Sc4AlGaN6 (C2/m)

Sc4AlGaN6 was derived from Sc2InN3 (P-3m1; itself made from ScN by substitution) by replacing 50% of the In by Al in an ordered pattern, then replacing In by Ga.

Method
The DFT code relaxed the cell in PBE, with the DFT code's soft PAW datasets, plane waves to 420 eV, Gaussian smearing of 0.02 eV. A copy was also relaxed with the machine-learned potential SevenNet-l3i5 and r2SCAN.

Computing times, on virtual CPUs of a shared Intel Xeon (Granite Rapids) server
Method | k-points | One run
PBE | 8×5×8 | 98 s on 1 CPU
r2SCAN | 8×5×8 | 64 s on 1 CPU
SevenNet-l3i5 | n/a | 1.1 s on 1 CPU
One run is the wall time to compute the 12-atom cell from scratch, at fixed geometry with those k-points, plus any analysis of its bands, orbitals and charges, which differs between methods.

Structure
The crystal is monoclinic (C2/m). Its primitive cell in extended XYZ format, in Å:
12
Lattice="-3.1299 0 0 0 5.4209 -0.0017 1.565 -2.7081 -7.5578" pbc="T T T"
N -1.565 -0.942 -6.387
N 0 1.845 -6.4
N -1.565 2.703 -3.768
N 0 0.01 -3.792
N 0 3.655 -1.172
N -1.565 0.868 -1.159
Sc 0 -1.808 -5.089
Sc -1.565 0.906 -5.103
Sc -1.565 4.521 -2.471
Sc 0 1.807 -2.456
Al 0 0 0
Ga -1.565 2.71 -0.001

Sc has 6 N at 2.20 to 2.25 Å; Al has 6 N at 2.12 to 2.13 Å; Ga has 6 N at 2.17 to 2.18 Å.

Properties
Property | Method and value
Band gap (eV) | PBE gives 0.64, r2SCAN gives 0.99
Formation energy (eV/atom) | PBE gives −1.412, SevenNet-l3i5 gives −1.477, r2SCAN gives −1.683
Volume per atom (Å³) | PBE gives 10.69, SevenNet-l3i5 gives 10.71, r2SCAN gives 10.52
Bulk modulus (GPa) | PBE gives 206, SevenNet-l3i5 gives 199
Harmonic-mean hole mass (m_e) | PBE gives 0.54, r2SCAN gives 0.55
Shear modulus (GPa) | PBE gives 126, SevenNet-l3i5 gives 93

In PBE the gap is indirect; the valence edge is mainly N p; the conduction edge is mainly Sc d.

Stability
At 0 K, PBE finds no imaginary vibration at the zone centre.